Computed properties of ScMnF5 (C2/c)

The starting structure is a calculated one from the Alexandria database (agm005748788).

Structure relaxed by PBEsol in our DFT code. Relaxed separately: the hybrid HSE06 (our DFT code), r2SCAN (our DFT code) and the hybrid HISS (our DFT code).

Computing times, on virtual CPUs of a shared AMD EPYC server
Method | k-points | One run
PBEsol (our DFT code) | 6×6×4 | 2 min on 1 CPU
r2SCAN (our DFT code) | 6×6×4 | 85 s on 1 CPU
HSE06 (our DFT code) | 6×6×4 | 2.6 min on 12 CPUs
HISS (our DFT code) | 6×6×4 | 2.1 min on 12 CPUs
PBEsol+DMFT (w2dynamics) | 8×8×8 | not given
One run is the wall time to compute the 14-atom cell from scratch, at fixed geometry with those k-points, plus any analysis of its bands, orbitals and charges, which differs between methods. DMFT's k-points and times are for primitive cells, which can have fewer atoms, and one run covers its bands and all the iterations of its loop.

The formation energy's elemental references include antiferromagnetic fcc Mn. HISS is a doubly range-separated hybrid on PBE, with exact exchange only at middle range. Bulk ScMnF5 was computed with parallel spins. At its relaxed geometry under PBEsol, the lower of two antiparallel starts ends within 15 meV per magnetic atom, so the true order is left open.

Property | PBEsol | HSE06 | r2SCAN | HISS
Band gap (eV) | 2.41 | 5.55 | 3.47 | 6.63
Formation energy (eV/atom) | −3.188 | −3.610 | −3.639 | n/a
Spin moment per atom (μB) | 0.71 | 0.71 | 0.71 | 0.71
Volume per atom (Å³) | 14.07 | 14.41 | 14.11 | 14.31
Harmonic-mean electron mass (m_e) | 2.925 | 0.704 | n/a | 0.712
Highest TO phonon at Γ (cm⁻¹) | 582 | n/a | 592 | n/a

In PBEsol the valence edge is mainly Mn d and F p; the conduction edge is mainly Mn d and Sc d. r2SCAN-L in the program VASP has no result, as it failed a test of convergence. Dynamical mean-field theory (PBEsol+DMFT in w2dynamics; U = 6.8 eV and J = 0.76 eV on Mn d; a static U of 12 eV on F p) describes the paramagnet at 600 K. Such results depend on U and J, and a gap is typically 0.6 eV off. The paramagnet is an insulator, whose states are 82% Mn d just below the gap and 0% just above. It has a gap of about 4.8 eV and unscreened d moments of up to 4.9 μB.

At 0 K, PBEsol finds it unstable against strain.

data_ScMnF5
_symmetry_space_group_name_H-M 'C2/c'
_symmetry_Int_Tables_number 15
_cell_length_a 8.811
_cell_length_b 6.446
_cell_length_c 7.751
_cell_angle_alpha 90
_cell_angle_beta 116.47
_cell_angle_gamma 90
loop_
_atom_site_label
_atom_site_fract_x
_atom_site_fract_y
_atom_site_fract_z
F1 0 0.1043 0.75
F2 0.0246 0.3009 0.4558
F3 0.2492 0.043 0.1358
Sc1 0 0 0
Mn1 0 0.5242 0.25

Sc has 6 F at 1.99 to 2.05 Å; Mn has 7 F at 1.98 to 2.64 Å.